Relaxed structures: Cu2SnP2

Films of Cu2SnP2 with (11-20) faces were cut to different thicknesses. Each has the bulk's composition, and bare surfaces. Indices refer to the conventional cell of the ordered crystal (P-3m1). The in-plane lattice was held at the bulk's, and all atoms relaxed.

Cu2SnP2 (P-3m1), relaxed in PBEsol:
{"group": "P-3m1", "cell": {"a": 3.791, "c": 6.608}, "sites": [["Cu", "2d", "1/3", "2/3", 0.3951], ["P", "2d", "1/3", "2/3", 0.7425], ["Sn", "1a", 0, 0, 0]]}

The (11-20) surface of Cu2SnP2 (P-3m1), 3.8 Å film, relaxed in r2SCAN:
10
Lattice="6.6122 0 0 0 6.6248 0 0 0 14.8952" pbc="T T F"
Sn 0 3.312 6.446
P 1.623 1.021 6.674
Cu 3.974 0.966 6.737
P 4.99 5.604 6.674
Cu 2.638 5.659 6.737
Cu 2.638 2.347 8.158
P 4.99 2.292 8.221
P 1.623 4.333 8.221
Cu 3.974 4.278 8.158
Sn 0 0 8.449

The (11-20) surface of Cu2SnP2 (P-3m1), 3.8 Å film, relaxed in PBEsol:
10
Lattice="6.6082 0 0 0 6.5654 0 0 0 14.8952" pbc="T T F"
Sn 0 3.283 6.485
P 1.633 1.029 6.648
P 4.975 5.537 6.648
Cu 3.978 0.962 6.732
Cu 2.63 5.603 6.732
Cu 2.63 2.321 8.164
P 4.975 2.254 8.247
Cu 3.978 4.245 8.164
P 1.633 4.311 8.247
Sn 0 0 8.41

The (11-20) surface of Cu2SnP2 (P-3m1), 5.7 Å film, relaxed in r2SCAN:
15
Lattice="6.6122 0 0 0 6.6248 0 0 0 16.7905" pbc="T T F"
Sn 0 3.312 6.447
P 1.675 1.072 6.584
P 4.938 5.553 6.584
Cu 3.978 0.997 6.767
Cu 2.635 5.628 6.767
Sn 0 0 8.395
Cu 2.605 2.225 8.395
P 4.983 2.328 8.395
P 1.629 4.297 8.395
Cu 4.008 4.4 8.395
Cu 3.978 0.997 10.023
Cu 2.635 5.628 10.023
P 1.675 1.072 10.207
P 4.938 5.553 10.207
Sn 0 3.312 10.343

The (11-20) surface of Cu2SnP2 (P-3m1), 5.7 Å film, relaxed in PBEsol:
15
Lattice="6.6082 0 0 0 6.5654 0 0 0 16.7905" pbc="T T F"
Sn 0 3.283 6.442
P 1.703 1.09 6.584
P 4.905 5.475 6.584
Cu 4 0.991 6.766
Cu 2.608 5.575 6.766
Sn 0 0 8.395
Cu 2.613 2.202 8.395
P 4.979 2.309 8.395
P 1.629 4.256 8.395
Cu 3.995 4.363 8.395
Cu 4 0.991 10.024
Cu 2.608 5.575 10.024
P 1.703 1.09 10.206
P 4.905 5.475 10.206
Sn 0 3.283 10.349

The (11-20) surface of Cu2SnP2 (P-3m1), 7.6 Å film, relaxed in r2SCAN:
20
Lattice="6.6122 0 0 0 6.6248 0 0 0 18.6857" pbc="T T F"
P 1.701 1.108 6.545
Sn 0 3.312 6.51
P 4.912 5.517 6.545
Cu 3.982 0.985 6.731
Cu 2.63 5.64 6.731
Sn 0 0 8.229
Cu 2.614 2.226 8.381
P 4.96 2.257 8.357
P 1.653 4.368 8.357
Cu 3.998 4.399 8.381
P 1.653 1.055 10.329
Cu 3.998 1.087 10.305
Cu 2.614 5.538 10.305
P 4.96 5.57 10.329
Sn 0 3.312 10.457
Cu 2.63 2.327 11.955
Cu 3.982 4.297 11.955
P 4.912 2.205 12.141
P 1.701 4.42 12.141
Sn 0 0 12.176

The (11-20) surface of Cu2SnP2 (P-3m1), 7.6 Å film, relaxed in PBEsol:
20
Lattice="6.6082 0 0 0 6.5654 0 0 0 18.6857" pbc="T T F"
Sn 0 3.283 6.544
P 1.721 1.117 6.554
P 4.888 5.449 6.554
Cu 3.996 0.976 6.76
Cu 2.613 5.59 6.76
Sn 0 0 8.222
Cu 2.605 2.201 8.401
P 4.945 2.241 8.391
P 1.663 4.324 8.391
Cu 4.004 4.364 8.401
P 1.663 1.042 10.295
Cu 4.004 1.082 10.285
Cu 2.605 5.484 10.285
P 4.945 5.524 10.295
Sn 0 3.283 10.464
Cu 2.613 2.307 11.925
Cu 3.996 4.258 11.925
Sn 0 0 12.142
P 4.888 2.166 12.131
P 1.721 4.399 12.131
